Computed properties of Pb3Hg2Se2Te3 (R3m)

This crystal was modelled from Pb3Sn2Se2Te3 (R3m; itself made from PbTe by substitution) by replacing Sn by Hg.

Method
r2SCAN: meta-GGA DFT (our DFT code), gave the structure
PBEsol: plane-wave DFT (our DFT code), relaxed for itself
PET-OMAD-S: machine-learned potential, relaxed for itself

Computing times, on virtual CPUs of a shared AMD EPYC server
Method | k-points | One run
r2SCAN (our DFT code) | 9×9×9 | 3.9 min on 2 CPUs
r2SCAN (VASP) | 9×9×9 | not given
PBEsol (our DFT code) | 9×9×9 | 4.7 min on 1 CPU
TASK (VASP) | 9×9×9 | not given
PET-OMAD-S | n/a | under 1 s on 1 CPU
One run is the wall time to compute the 10-atom cell from scratch, at fixed geometry with those k-points, plus any analysis of its bands, orbitals and charges, which differs between methods.

A machine-learned potential finds that this structure, once disturbed, distorts and gains at least 64 meV per atom. The density of states is a broadened average over interpolated bands, and can be 20% or more from the value at the Fermi level itself.

Structure
{"space_group": "R3m (No. 160, hexagonal axes)", "abc_angstrom": [4.408, 4.408, 53.456], "angles": [90, 90, 120], "sites": [["Se", "3a", 0, 0, 0.4039], ["Se", "3a", 0, 0, 0.5983], ["Hg", "3a", 0, 0, 0.1009], ["Hg", "3a", 0, 0, 0.4972], ["Te", "3a", 0, 0, 0.0015], ["Te", "3a", 0, 0, 0.7981], ["Te", "3a", 0, 0, 0.1956], ["Pb", "3a", 0, 0, 0.7065], ["Pb", "3a", 0, 0, 0.8994], ["Pb", "3a", 0, 0, 0.2985]]}

Properties
Method | Formation energy (eV/atom) | Volume per atom (Å³) | Density of states at E_F (states/eV per atom)
r2SCAN | −0.367 | 29.98 | 0.22
PBEsol | −0.287 | 28.75 | 0.25
PET-OMAD-S | −0.285 | 28.83 | n/a

It has no band gap in r2SCAN, and the states at the Fermi level are mainly Te p and Se p.

Stability
At 0 K, PBEsol finds no imaginary vibration at the zone centre, though PET-OMAD-S finds a vibration that is very soft or unstable.